Computed properties of MnFe4Ge3 (Im-3m)

This crystal was built from Mn5Si3 (Im-3m) by replacing Si by Ge, then replacing 80% of the Mn by Fe in an ordered pattern.

PBEsol: plane-wave DFT (VASP), gave the structure
HSE06: hybrid DFT (our DFT code), at the PBEsol geometry

Computing times, on virtual CPUs of a shared AMD EPYC server
Method | k-points | One run
PBEsol (VASP) | 9×9×9 | not given
TM (VASP) | 9×9×9 | not given
r2SCAN (our DFT code) | 9×9×9 | 39 s on 1 CPU
HSE06 (our DFT code) | 7×7×7 | 95 s on 8 CPUs
PBEsol+DMFT (w2dynamics) | 10×10×10 | not given
One run is the wall time to compute the 8-atom cell from scratch, at fixed geometry with those k-points, plus any analysis of its bands, orbitals and charges, which differs between methods. DMFT's k-points and times are for primitive cells, which can have fewer atoms, and one run covers its bands and all the iterations of its loop.

The formation energy's elemental references include antiferromagnetic fcc Mn. The orbital moments come from the runs for the magnetic anisotropy, which add spin-orbit coupling to each method's collinear density on a finer k-mesh than the one listed (in the first method, 11×11×11), with the spins along a cube axis. The element is Mn. Such a moment is a mean over its atoms, is positive along an atom's spin, and counts only what lies near the atom, in a way that differs between programs. In tests, PBEsol's were about right for Ni, but 25 to 40% below the measured ones for Fe and Co. HSE06 tends to make a metal's bands too wide and its moments too large, so a GGA is often nearer to measurement. Bulk MnFe4Ge3 was computed with parallel spins. At its relaxed geometry under PBEsol, one antiparallel start ends about 140 meV per magnetic atom higher, and no other order was tried.

data_MnFe4Ge3
_symmetry_space_group_name_H-M 'Im-3m'
_symmetry_Int_Tables_number 229
_cell_length_a 5.649
_cell_length_b 5.649
_cell_length_c 5.649
_cell_angle_alpha 90
_cell_angle_beta 90
_cell_angle_gamma 90
loop_
_atom_site_label
_atom_site_fract_x
_atom_site_fract_y
_atom_site_fract_z
Ge1 0 0 0.5
Mn1 0 0 0
Fe1 0.25 0.25 0.25

At 0 K, PBEsol in our DFT code finds no imaginary vibration at the zone centre, though r2SCAN in our DFT code finds it unstable, with imaginary vibration at the zone centre (down to 30i cm⁻¹). Its PBEsol energy of mixing from Mn5Ge3 and Fe5Ge3 in the Im-3m structure is −51 meV/atom.

Property | Method and value
Formation energy (eV/atom) | PBEsol gives −0.167
Spin moment per atom (μB) | PBEsol gives 0.38, HSE06 gives 1.54
Volume per atom (Å³) | PBEsol gives 11.27
Orbital moment of the most magnetic element (μB) | PBEsol gives 0.017

It has no band gap in PBEsol, and the states at the Fermi level are mainly Fe d. It has none in HSE06 either. rVV10 in our DFT code disagrees on the formation energy, giving 0.019 eV/atom. Dynamical mean-field theory (PBEsol+DMFT in w2dynamics; U = 6.6 eV and J = 0.82 eV on Fe d; U = 6 eV and J = 0.76 eV on Mn d) describes the paramagnet at 600 K. Such results depend on U and J. The paramagnet is a bad metal, in which d electrons of Mn scatter too strongly to form quasiparticles, so it has no mass enhancement. It has unscreened d moments of up to 2.9 μB.

A sample of this composition has been made, with a cell that fits P63/mmc (Gajić et al. (n.d.)).